Orthorhombic CuV2O6 from first principles

This crystal was derived from ZnV2O6 (Amm2) by replacing Zn by Cu.

How was it computed?
HSE06: hybrid DFT (VASP), gave the structure
r2SCAN: meta-GGA DFT (VASP), relaxed for itself
PBEsol+SOC: plane-wave DFT (VASP), at the HSE06 geometry

Computing times, on virtual CPUs of a shared Intel Xeon server
Method | k-points | One run
HSE06 (VASP) | 3×3×3 | 6.4 min on 16 CPUs
r2SCAN (VASP) | 5×5×5 | 6.3 min on 4 CPUs
PBEsol+SOC (VASP) | 5×5×5 | 3.2 min on 6 CPUs
OFR2 (VASP) | 5×5×5 | 3.2 min on 4 CPUs
B3PW91 (VASP) | 3×3×3 | 4.1 min on 16 CPUs
One run is the wall time to compute the 9-atom cell from scratch, at fixed geometry with those k-points, plus any analysis of its bands, orbitals and charges, which differs between methods. Semilocal runs correct the energies, forces and stresses of HSE06 (VASP) for a coarse k-mesh, and a single run's time leaves them out.

The HSE06 k-mesh is coarse, which can put its gap about 0.05 eV off. The spins were started parallel, and another order may lie lower.

Where are the atoms?
{"space_group": "Amm2 (No. 38)", "abc_angstrom": [5.135, 5.364, 9.574], "angles": [90, 90, 90], "sites": [["O", "2a", 0, 0, 0.7985], ["O", "2b", 0.5, 0, 0.3419], ["O", "8f", 0.2429, 0.2758, 0.0644], ["V", "2a", 0, 0, 0.631], ["V", "2b", 0.5, 0, 0.5048], ["Cu", "2a", 0, 0, 0.0252]]}

V has 5 O at 1.56 to 1.87 Å; Cu has 5 O at 1.97 to 2.17 Å.

What does the calculation predict?
Property | Method and value
Band gap (eV) | HSE06 gives 3.45, r2SCAN gives 1.14, PBEsol+SOC gives 0.49
Formation energy (eV/atom) | HSE06 gives −2.000, r2SCAN gives −2.057
Spin moment per atom (μB) | HSE06 gives 0.11, r2SCAN gives 0.11, PBEsol+SOC gives 0.11
Volume per atom (Å³) | HSE06 gives 14.65, r2SCAN gives 14.37

What has been measured?
A sample of this composition has been made, with a cell that fits P-1 (quoted by Kikuchi et al., 2000).

What is known of its stability?
At 0 K, PBEsol in the program GPAW finds a vibration that is very soft or unstable.